Relaxed structures: PdNiGeSi

Films of PdNiGeSi with (100) faces were cut to different thicknesses. Each has the bulk's composition, and bare surfaces. Indices refer to the conventional cell of the ordered crystal (Pmn21). The in-plane lattice was held at the bulk's, and all atoms relaxed.

PdNiGeSi (Pmn21), relaxed in PBE:
{"group": "Pmn2_1", "cell": {"a": 3.428, "b": 5.597, "c": 6.031}, "sites": [["Ge", "2a", 0, 0.4246, 0.0824], ["Ni", "2a", 0, 0.7652, 0.8083], ["Pd", "2a", 0, 0.2458, 0.6875], ["Si", "2a", 0, 0.9386, 0.4218]]}
